Crystal record: Ba6IrPt (R-3)

The starting structure is a calculated one from the Alexandria database (agm005783888).

How was it computed?
Structure relaxed by r2SCAN in our DFT code. Also run on that structure: the hybrid HSE06 (our DFT code). Relaxed separately: PBEsol (our DFT code) and the machine-learned potential PET-OMat-S.

Computing times, on virtual CPUs of a shared AMD EPYC server
Method | k-points | One run
r2SCAN (our DFT code) | 6×6×6 | 1.8 min on 1 CPU
r2SCAN (VASP) | 6×6×6 | not given
PBEsol (our DFT code) | 6×6×6 | 62 s on 1 CPU
TASK (VASP) | 6×6×6 | not given
r2SCAN+SOC (our DFT code) | 6×6×6 | 91 s on 4 CPUs
HSE06 (our DFT code) | 6×6×6 | 66 s on 12 CPUs
PET-OMat-S | n/a | under 1 s on 1 CPU
One run is the wall time to compute the 8-atom cell from scratch, at fixed geometry with those k-points, plus any analysis of its bands, orbitals and charges, which differs between methods.

HSE06 tends to make a metal's bands too wide and its moments too large, so a GGA is often nearer to measurement. The density of states is a broadened average over interpolated bands, and can be 20% or more from the value at the Fermi level itself.

Where are the atoms?
The crystal is trigonal, R-3 (No. 148, hexagonal axes), with a = 7.810 Å, c = 22.170 Å. Its sites are Ba 18f (0.0192, 0.3275, 0.0817); Ir 3a (0, 0, 0); Pt 3b (0, 0, 1/2).

What does the calculation predict?
Property | Method and value
Formation energy (eV/atom) | r2SCAN gives −0.374, PBEsol gives −0.299, PET-OMat-S gives −0.320
Volume per atom (Å³) | r2SCAN gives 48.79, PBEsol gives 45.36, PET-OMat-S gives 49.17
Bulk modulus (GPa) | PBEsol gives 16, PET-OMat-S gives 18
Density of states at E_F (states/eV per atom) | r2SCAN gives 0.93, HSE06 gives 0.82, PBEsol gives 0.94
Shear modulus (GPa) | PBEsol gives 9, PET-OMat-S gives 9
Debye temperature from elasticity (K) | PBEsol gives 121, PET-OMat-S gives 120
Highest phonon at Γ (cm⁻¹) | PBEsol gives 121, PET-OMat-S gives 117

It has no band gap in r2SCAN. It has none in HSE06 either. OFR2 in the program VASP has no result, as it failed a test of convergence.

What is known of its stability?
At 0 K, PBEsol finds no imaginary vibration at the zone centre.